Relaxed structures: Ca3Pd2

One point defect at a time was put into Ca3Pd2: Pd-on-Ca antisite (14-fold site); Pd-on-Ca antisite (10-fold site); Ca vacancy (4-fold site). The perfect cell has 30 atoms. Its lattice was held, and the atoms relaxed.

A neutral Pd-on-Ca antisite (14-fold site) in Ca3Pd2 (R-3), 30-atom cell, relaxed in r2SCAN:
{"group": "R-3", "cell": {"a": 8.918, "c": 33.794}, "sites": [["Ca", "3b", 0, 0, 0.5], ["Ca", "6c", 0, 0, 0.0929], ["Ca", "6c", 0, 0, 0.3985], ["Ca", "18f", 0.0104, 0.2622, 0.2036], ["Ca", "18f", 0.028, 0.2834, 0.7011], ["Pd", "3a", 0, 0, 0], ["Pd", "18f", 0.0174, 0.6095, 0.7171], ["Pd", "18f", 0.0198, 0.6099, 0.2171]]}

A neutral Pd-on-Ca antisite (14-fold site) in Ca3Pd2 (R-3), 30-atom cell, relaxed in PBEsol:
{"group": "R-3", "cell": {"a": 8.82, "c": 33.395}, "sites": [["Ca", "3b", 0, 0, 0.5], ["Ca", "6c", 0, 0, 0.0933], ["Ca", "6c", 0, 0, 0.3984], ["Ca", "18f", 0.0092, 0.7479, 0.2037], ["Ca", "18f", 0.0263, 0.7452, 0.7013], ["Pd", "3a", 0, 0, 0], ["Pd", "18f", 0.0203, 0.411, 0.7167], ["Pd", "18f", 0.0207, 0.4102, 0.2171]]}

A neutral Pd-on-Ca antisite (10-fold site) in Ca3Pd2 (R-3), 30-atom cell, relaxed in r2SCAN:
{"group": "R3", "cell": {"a": 8.918, "c": 33.794}, "sites": [["Ca", "3a", 0, 0, 0.0058], ["Ca", "3a", 0, 0, 0.3998], ["Ca", "3a", 0, 0, 0.4987], ["Ca", "3a", 0, 0, 0.6014], ["Ca", "3a", 0, 0, 0.9002], ["Ca", "9b", 0.008, 0.7342, 0.7957], ["Ca", "9b", 0.0098, 0.2626, 0.7043], ["Ca", "9b", 0.0126, 0.2631, 0.203], ["Ca", "9b", 0.0831, 0.6789, 0.964], ["Pd", "3a", 0, 0, 0.0921], ["Pd", "9b", 0.0212, 0.6109, 0.2172], ["Pd", "9b", 0.0224, 0.6106, 0.7175], ["Pd", "9b", 0.0671, 0.3386, 0.1155], ["Pd", "9b", 0.0795, 0.3551, 0.6167]]}

A neutral Pd-on-Ca antisite (10-fold site) in Ca3Pd2 (R-3), 30-atom cell, relaxed in PBEsol:
{"group": "R3", "cell": {"a": 8.82, "c": 33.395}, "sites": [["Ca", "3a", 0, 0, 0.1], ["Ca", "3a", 0, 0, 0.3986], ["Ca", "3a", 0, 0, 0.5013], ["Ca", "3a", 0, 0, 0.6002], ["Ca", "3a", 0, 0, 0.9947], ["Ca", "9b", 0.011, 0.7496, 0.7026], ["Ca", "9b", 0.0684, 0.6753, 0.8708], ["Ca", "9b", 0.0808, 0.4047, 0.9624], ["Ca", "9b", 0.0839, 0.4054, 0.4638], ["Pd", "3a", 0, 0, 0.9075], ["Pd", "9b", 0.0058, 0.4003, 0.2177], ["Pd", "9b", 0.0222, 0.4123, 0.7167], ["Pd", "9b", 0.0781, 0.7228, 0.1161], ["Pd", "9b", 0.0793, 0.7226, 0.6158]]}

A neutral Ca vacancy (4-fold site) in Ca3Pd2 (R-3), 30-atom cell, relaxed in r2SCAN:
29
Lattice="4.4592 -7.7236 0 4.4592 7.7236 0 0 5.1491 11.2647" pbc="T T T"
Ca 5.567 -4.689 1.14
Ca 2.248 -2.493 1.275
Ca 5.637 -0.612 1.277
Pd 2.538 0.432 1.691
Pd 7.274 1.96 1.666
Pd 3.529 5.314 1.827
Ca 4.472 2.587 2.249
Ca 4.447 7.742 3.353
Pd 1.917 2.159 3.92
Pd 5.363 5.023 3.92
Pd 6.104 0.636 3.958
Ca 3.381 -0.49 4.41
Ca 7.689 3.226 4.386
Ca 2.262 5.092 4.419
Ca 4.456 2.618 5.703
Ca 5.513 5.746 6.821
Ca 6.641 0.139 6.936
Ca 1.196 1.972 6.909
Pd 3.545 0.218 7.347
Pd 6.99 3.107 7.328
Pd 2.833 4.593 7.348
Ca 4.455 -2.549 7.73
Ca 4.755 2.497 9.207
Pd 1.933 3.153 9.541
Pd 6.266 4.895 9.497
Pd 5.134 -0.43 9.565
Ca 3.217 5.774 10.036
Ca 6.697 7.707 10.041
Ca 4.324 12.472 11.077

A neutral Ca vacancy (4-fold site) in Ca3Pd2 (R-3), 30-atom cell, relaxed in PBEsol:
29
Lattice="4.4099 -7.6382 0 4.4099 7.6382 0 0 5.0922 11.1316" pbc="T T T"
Ca 5.525 -4.612 1.127
Ca 2.221 -2.476 1.257
Ca 5.569 -0.614 1.256
Pd 7.212 1.922 1.632
Pd 2.498 0.421 1.666
Pd 3.489 5.244 1.801
Ca 4.431 2.547 2.217
Ca 4.402 7.65 3.32
Pd 6.04 0.622 3.912
Pd 1.9 2.137 3.873
Pd 5.309 4.954 3.877
Ca 7.618 3.183 4.326
Ca 3.344 -0.5 4.353
Ca 2.237 5.044 4.373
Ca 4.408 2.586 5.628
Ca 5.46 5.694 6.74
Ca 1.172 1.952 6.824
Ca 6.566 0.134 6.867
Pd 6.907 3.071 7.233
Pd 3.498 0.214 7.258
Pd 2.817 4.537 7.266
Ca 4.409 -2.529 7.649
Ca 4.682 2.474 9.09
Pd 1.888 3.129 9.434
Pd 6.207 4.84 9.383
Pd 5.062 -0.42 9.466
Ca 3.191 5.727 9.917
Ca 6.595 7.637 9.919
Ca 4.285 12.372 10.971
